Crystal record: NbRuSi (I4mm)

NbRuSi was modelled from MoRuSi (I4mm) by replacing Mo by Nb.

Our DFT code relaxed the cell in r2SCAN, with our DFT code's soft PAW datasets, plane waves to 500 eV, Gaussian smearing of 0.1 eV. A copy was also relaxed with PBEsol (our DFT code).

Computing times, on virtual CPUs of a shared AMD EPYC server
Method | k-points | One run
r2SCAN (our DFT code) | 13×13×13 | 39 s on 1 CPU
PBEsol (our DFT code) | 13×13×13 | 22 s on 1 CPU
r2SCAN+D3(BJ)-ATM (our DFT code) | 13×13×13 | 23 s on 1 CPU
TM (VASP) | 13×13×13 | not given
HSE06 (our DFT code) | 11×11×11 | 56 s on 4 CPUs
HISS (our DFT code) | 11×11×11 | 56 s on 4 CPUs
One run is the wall time to compute the 3-atom cell from scratch, at fixed geometry with those k-points, plus any analysis of its bands, orbitals and charges, which differs between methods.

The plasma energy is the unscreened one, from the bands' slopes on the Fermi surface, which was sampled on a fine grid of its own, and not on the k-mesh. It is not the plasmon's energy, which is shifted by transitions between bands. Among metals that have been measured, Drude fits to optical data mostly come within 10% of such values for simple and noble metals. They are up to about 40% lower for transition metals and their compounds, and lower still for strongly correlated ones. The mean over directions is a root mean square. The resistivity is only the part that phonons cause in a perfect, ordered crystal, by the Boltzmann equation with harmonic phonons and no thermal expansion. In tests, half of 74 compounds measured 1.1 to 2 times r2SCAN's value, or 1.2 to 2.1 times PBEsol's, in part from their defects. A quarter measured more, carbides often several times as much, and a few about a third less than was computed. With a mean free path under about 3 nm a real metal's resistivity begins to saturate. That is left out, and may be why PBEsol puts titanium's and vanadium's about 25% high. Vanadium's is 60% high in r2SCAN, which makes its coupling too strong. The mean over directions is the inverse of the mean conductivity, and is near a polycrystal's value.

data_NbRuSi
_symmetry_space_group_name_H-M 'I4mm'
_symmetry_Int_Tables_number 107
_cell_length_a 2.922
_cell_length_b 2.922
_cell_length_c 10.103
_cell_angle_alpha 90
_cell_angle_beta 90
_cell_angle_gamma 90
loop_
_atom_site_label
_atom_site_fract_x
_atom_site_fract_y
_atom_site_fract_z
Si1 0 0 0.32
Nb1 0 0 0.0028
Ru1 0 0 0.6948

Property | r2SCAN | PBEsol
Formation energy (eV/atom) | −0.559 | −0.578
Volume per atom (Å³) | 14.38 | 14.17
Resistivity from phonons at 300 K (mean over directions), in μΩ cm | 44.9 | 41.4
Drude plasma energy (mean over directions), in eV | 4.45 | 4.39

It has no band gap in r2SCAN, and the states at the Fermi level are mainly Nb d and Ru d. It has none in HSE06 or HISS either.

At 0 K, r2SCAN finds no imaginary vibration in a supercell of 375 atoms.